Relaxed structures: Ag3BiTe4

Films of Ag3BiTe4 were cut with (010) or (110) faces. Each has the bulk's composition, and bare surfaces. Indices refer to the conventional cell of the ordered crystal (Pmn21). On the hexagonal axes of the simpler crystal in which Ag and Bi aren't told apart, (010) is of the type {10-10} and (110) is of the type {21-30}. The in-plane lattice was held at the bulk's, and all atoms relaxed.

Ag3BiTe4 (Pmn21), relaxed in PBEsol (GPAW):
{"group": "Pmn2_1", "cell": {"a": 8.966, "b": 7.72, "c": 7.499}, "sites": [["Ag", "2a", 0, 0.8349, 0.0033], ["Ag", "4b", 0.2481, 0.67, 0.5057], ["Bi", "2a", 0, 0.1679, 0.5037], ["Te", "2a", 0, 0.1687, 0.9], ["Te", "2a", 0, 0.8135, 0.3637], ["Te", "4b", 0.2333, 0.6545, 0.8657]]}

The (010) surface of Ag3BiTe4 (Pmn21), 15.5 Å film, relaxed in r2SCAN (VASP):
32
Lattice="7.5825 0 0 0 9.0977 0 0 0 25.9139" pbc="T T F"
Te 6.396 4.549 5.83
Bi 3.817 0 6.439
Ag 4.038 4.549 7.126
Ag 0.007 2.863 7.513
Ag 0.007 6.235 7.513
Te 6.44 0 7.676
Te 2.714 2.267 7.89
Te 2.714 6.83 7.89
Te 6.643 2.16 10.072
Te 6.643 6.937 10.072
Ag 3.889 2.356 10.407
Ag 3.889 6.741 10.407
Ag 0.166 0 11.502
Te 2.92 0 11.55
Bi 0.036 4.549 11.604
Te 2.962 4.549 11.815
Te 6.754 0 14.099
Bi 3.828 0 14.31
Ag 3.957 4.549 14.412
Te 6.711 4.549 14.364
Ag 0.098 2.193 15.506
Ag 0.098 6.905 15.506
Te 2.851 2.388 15.842
Te 2.851 6.709 15.842
Te 6.505 2.282 18.024
Te 6.505 6.816 18.024
Te 2.648 4.549 18.238
Ag 3.798 1.686 18.401
Ag 3.798 7.412 18.401
Ag 0.247 0 18.788
Bi 0.026 4.549 19.475
Te 2.605 0 20.084

The (010) surface of Ag3BiTe4 (Pmn21), 15.5 Å film, relaxed in PBEsol (GPAW):
32
Lattice="7.497 0 0 0 8.9655 0 0 0 25.9139" pbc="T T F"
Te 6.34 4.483 5.955
Bi 3.754 0 6.528
Ag 4.011 4.483 7.226
Ag 7.493 2.768 7.596
Ag 7.493 6.197 7.596
Te 6.378 0 7.739
Te 2.667 2.259 7.983
Te 2.667 6.706 7.983
Te 6.556 2.109 10.12
Te 6.556 6.857 10.12
Ag 3.85 2.327 10.446
Ag 3.85 6.639 10.446
Ag 0.171 0 11.511
Te 2.878 0 11.522
Bi 0.043 4.483 11.638
Te 2.969 4.483 11.845
Te 6.718 0 14.068
Bi 3.792 0 14.276
Ag 3.919 4.483 14.403
Te 6.627 4.483 14.392
Ag 0.101 2.156 15.468
Ag 0.101 6.809 15.468
Te 2.807 2.374 15.794
Te 2.807 6.592 15.794
Te 6.416 2.224 17.931
Te 6.416 6.742 17.931
Te 2.629 4.483 18.175
Ag 3.744 1.715 18.318
Ag 3.744 7.251 18.318
Ag 0.263 0 18.688
Bi 0.006 4.483 19.386
Te 2.591 0 19.959
